Crystal record: Ba2ZnCO (Ima2)

This crystal was modelled from Ba2ZnCS (Ima2; itself made from Ba2ZnAs2 by substitution) by replacing S by O.

VASP relaxed the cell in PBE, with PBE PAW potentials (C, O, Zn, Ba_sv), a 520 eV cutoff, Gaussian smearing of 0.02 eV. That geometry also served for the hybrid HSE06@PBE (GPAW). A copy was also relaxed with the machine-learned potential MACE-MPA-0.

Computing times, on virtual CPUs of a shared server
Method | k-points | One run
PBE (VASP) | 5×5×5 | not given
SCAN (VASP) | 5×5×5 | not given
HSE06@PBE (GPAW) | 3×3×3 | 6.5 min on 4 CPUs
MACE-MPA-0 | n/a | under 1 s on 1 CPU
One run is the wall time to compute the 10-atom cell from scratch, at fixed geometry with those k-points, plus any analysis of its bands, orbitals and charges, which differs between methods.

A machine-learned potential finds that this structure, once disturbed, distorts and gains at least 24 meV per atom. The formation energy's elemental references include diamond-cubic C. In PBE, the valence edge lies off the points of symmetry and was only roughly located, which at times puts the hole mass 10% or more off.

data_Ba2ZnCO
_symmetry_space_group_name_H-M 'Ima2'
_symmetry_Int_Tables_number 46
_cell_length_a 5.444
_cell_length_b 11.241
_cell_length_c 7.873
_cell_angle_alpha 90
_cell_angle_beta 90
_cell_angle_gamma 90
loop_
_atom_site_label
_atom_site_fract_x
_atom_site_fract_y
_atom_site_fract_z
C1 0.75 0.1242 0.3799
O1 0.25 0.385 0.4213
Zn1 0 0 0.3556
Ba1 0.25 0.3089 0.1155
Ba2 0.25 0.6147 0.4777

At 0 K, MACE-MPA-0 finds no imaginary vibration in a supercell of 80 atoms.

Property | Method and value
Band gap (eV) | PBE gives 0.90, HSE06@PBE gives 1.44
Formation energy (eV/atom) | PBE gives −0.726, MACE-MPA-0 gives −0.747
Volume per atom (Å³) | PBE gives 24.09, MACE-MPA-0 gives 24.66
Bulk modulus (GPa) | MACE-MPA-0 gives 46
Harmonic-mean hole mass (m_e) | PBE gives 1.47

In PBE the valence edge is mainly C p and Ba d; the conduction edge is mainly Ba s, Ba d and C s.